CoVO4 (C2/m)

The starting structure is a calculated one from the Alexandria database (agm002173972).

Method
The geometry is from r2SCAN (our DFT code, 500 eV cutoff) under symmetry constraints. Single-point runs followed with the hybrid HSE06 (our DFT code). Values from PBEsol (our DFT code) follow a separate relaxation.

Computing times, on virtual CPUs of a shared AMD EPYC server
Method | k-points | One run
r2SCAN (our DFT code) | 7×7×4 | 60 s on 1 CPU
r2SCAN (VASP) | 7×7×4 | not given
PBEsol (our DFT code) | 7×7×4 | 43 s on 1 CPU
r2SCAN+rVV10 (our DFT code) | 7×7×4 | 56 s on 2 CPUs
HSE06 (our DFT code) | 4×4×3 | 75 s on 1 CPU
HISS (our DFT code) | 4×4×3 | 80 s on 1 CPU
PBEsol+DMFT (w2dynamics) | 10×10×6 | not given
One run is the wall time to compute the 12-atom cell from scratch, at fixed geometry with those k-points, plus any analysis of its bands, orbitals and charges, which differs between methods. Semilocal runs correct the energies, forces and stresses of HSE06 (our DFT code) and HISS (our DFT code) for a coarse k-mesh, and a single run's time leaves them out. DMFT's k-points and times are for primitive cells, which can have fewer atoms, and one run covers its bands and all the iterations of its loop.

The properties listed below are for a state with no moment on Co. The HSE06 k-mesh is coarse, which can put its gap about 0.1 eV off.

Structure
The crystal is monoclinic (C2/m). Its primitive cell in POSCAR format:
CoVO4
1.0
5.8038 -1.8289 -0.0055
5.8038 1.8289 -0.0055
-1.9191 0 5.9588
O V Co
8 2 2
Direct
0.0512 0.0512 0.3459
0.9488 0.9488 0.6541
0.147 0.147 0.0108
0.853 0.853 0.9892
0.26 0.26 0.6393
0.74 0.74 0.3607
0.3668 0.3668 0.3117
0.6332 0.6332 0.6883
0.102 0.102 0.7359
0.898 0.898 0.2641
0.2062 0.2062 0.3207
0.7938 0.7938 0.6793

V has 5 O at 1.64 to 2.10 Å; Co has 6 O at 1.85 to 1.90 Å.

Properties
Property | Method and value
Band gap (eV) | r2SCAN gives 1.30, HSE06 gives 3.30, PBEsol gives 0.45
Formation energy (eV/atom) | r2SCAN gives −1.991, PBEsol gives −1.831
Volume per atom (Å³) | r2SCAN gives 10.54, PBEsol gives 10.44
Bulk modulus (GPa) | PBEsol gives 195
Harmonic-mean hole mass (m_e) | HSE06 gives 2.73
Shear modulus (GPa) | PBEsol gives 85

In r2SCAN the gap is nearly direct; the valence edge is mainly Co d and O p; the conduction edge is mainly Co d. Dynamical mean-field theory (PBEsol+DMFT in w2dynamics; U = 8.1 eV and J = 0.88 eV on Co d; U = 5.8 eV and J = 0.64 eV on V d; a static U of 8 eV on O p) describes the paramagnet at 600 K. Such results depend on U and J, and a gap is typically 0.6 eV off. The paramagnet is an insulator, whose states are 85% V and Co d just below the gap and 78% just above. It has a gap of about 1.0 eV and no large unscreened d moment.

Experiment
A sample of this composition has been made, with a cell that fits Pbcn (Markkula, 2013).

Stability
At 0 K, PBEsol finds no imaginary vibration at the zone centre.